Relaxed structures: MnFe3Ni

Films of MnFe3Ni were cut with (100) or (110) faces. Each has the bulk's composition, and bare surfaces. The in-plane lattice was held at the bulk's, and all atoms relaxed.

The (100) surface of MnFe3Ni (I4mm), 9.7 Å film, spin-polarized, relaxed in r2SCAN:
35
Lattice="14.9849 0 0 0 2.8382 0 0 0 21.3445" pbc="T T F"
Mn 7.57 1.419 6.291
Fe 4.58 1.419 6.406
Fe 13.25 1.419 6.437
Fe 1.696 1.419 6.527
Ni 10.467 1.419 6.656
Fe 5.892 0 7.707
Ni 3.088 0 7.833
Mn 14.943 0 7.791
Fe 9.036 0 7.901
Fe 11.979 0 7.853
Fe 1.587 1.419 9.253
Fe 4.525 1.419 9.254
Mn 7.392 1.419 9.256
Ni 10.51 1.419 9.321
Fe 13.407 1.419 9.255
Ni 3.04 0 10.672
Fe 5.823 0 10.672
Fe 9.01 0 10.672
Fe 12.028 0 10.672
Mn 14.973 0 10.672
Ni 10.51 1.419 12.023
Fe 1.587 1.419 12.091
Fe 4.525 1.419 12.09
Mn 7.392 1.419 12.088
Fe 13.407 1.419 12.089
Fe 9.036 0 13.443
Ni 3.088 0 13.512
Fe 11.979 0 13.492
Fe 5.892 0 13.638
Mn 14.943 0 13.554
Ni 10.467 1.419 14.688
Fe 1.696 1.419 14.818
Fe 4.58 1.419 14.938
Fe 13.25 1.419 14.907
Mn 7.57 1.419 15.053

The (100) surface of MnFe3Ni (I4mm), 9.7 Å film, spin-polarized, relaxed in PBEsol:
35
Lattice="14.0051 0 0 0 2.7815 0 0 0 21.3445" pbc="T T F"
Mn 7.099 1.391 6.337
Fe 1.136 1.391 6.481
Fe 4.34 1.391 6.491
Fe 12.603 1.391 6.541
Ni 9.772 1.391 6.56
Ni 2.762 0 7.661
Fe 5.631 0 7.86
Fe 8.418 0 7.935
Fe 11.208 0 7.861
Mn 0.007 0 7.953
Fe 4.163 1.391 9.201
Fe 1.436 1.391 9.254
Mn 6.966 1.391 9.304
Fe 12.63 1.391 9.304
Ni 9.824 1.391 9.377
Mn 0.087 0 10.672
Ni 2.843 0 10.672
Fe 5.538 0 10.672
Fe 8.333 0 10.672
Fe 11.287 0 10.672
Mn 6.966 1.391 12.041
Ni 9.824 1.391 11.967
Fe 12.63 1.391 12.041
Fe 1.436 1.391 12.091
Fe 4.163 1.391 12.143
Mn 0.007 0 13.391
Fe 8.418 0 13.41
Fe 5.631 0 13.485
Fe 11.208 0 13.484
Ni 2.762 0 13.684
Ni 9.772 1.391 14.784
Fe 12.603 1.391 14.804
Fe 1.136 1.391 14.864
Fe 4.34 1.391 14.854
Mn 7.099 1.391 15.008

The (110) surface of MnFe3Ni (I4mm), 9.8 Å film, spin-polarized, relaxed in r2SCAN:
25
Lattice="7.756 0.094 0 -1.0855 3.8643 0 0 0 20.8673" pbc="T T F"
Mn 7.145 2.007 6.333
Fe 2.451 2.773 6.35
Fe 1.61 0.452 6.407
Fe 5.012 3.492 6.521
Ni 4.294 1.206 6.646
Fe 1.02 2.371 8.26
Mn 0.029 0.008 8.381
Fe 2.851 0.801 8.458
Fe 5.721 1.607 8.469
Ni 3.722 3.13 8.496
Fe 1.559 0.438 10.434
Ni 4.298 1.207 10.434
Mn -0.455 1.957 10.434
Fe 2.289 2.728 10.434
Fe 5.186 3.541 10.434
Fe 2.851 0.801 12.41
Fe 5.721 1.607 12.398
Ni 3.722 3.13 12.371
Mn 0.029 0.008 12.487
Fe 1.02 2.371 12.608
Ni 4.294 1.206 14.222
Fe 5.012 3.492 14.346
Fe 1.61 0.452 14.46
Mn 7.145 2.007 14.534
Fe 2.451 2.773 14.518

The (110) surface of MnFe3Ni (I4mm), 9.8 Å film, spin-polarized, relaxed in PBEsol (doubtful):
25
Lattice="7.2735 0.0001 0 -1.0638 3.7871 0 0 0 20.8673" pbc="T T F"
Fe 4.88 3.414 6.372
Fe 1.333 0.374 6.514
Fe 2.155 2.648 6.452
Ni 4.102 1.152 6.612
Mn 6.71 1.885 6.656
Fe 2.665 0.749 8.408
Ni 3.541 3.037 8.357
Mn 6.186 3.78 8.436
Fe 0.854 2.283 8.475
Fe 5.41 1.52 8.584
Fe 1.331 0.374 10.434
Ni 3.951 1.11 10.434
Mn -0.517 1.898 10.434
Fe 2.168 2.652 10.434
Fe 4.862 3.409 10.434
Fe 5.41 1.52 12.283
Fe 0.854 2.283 12.392
Mn 6.186 3.78 12.431
Fe 2.665 0.749 12.459
Ni 3.541 3.037 12.51
Mn 6.71 1.885 14.211
Ni 4.102 1.152 14.255
Fe 1.333 0.374 14.353
Fe 2.155 2.648 14.416
Fe 4.88 3.414 14.495
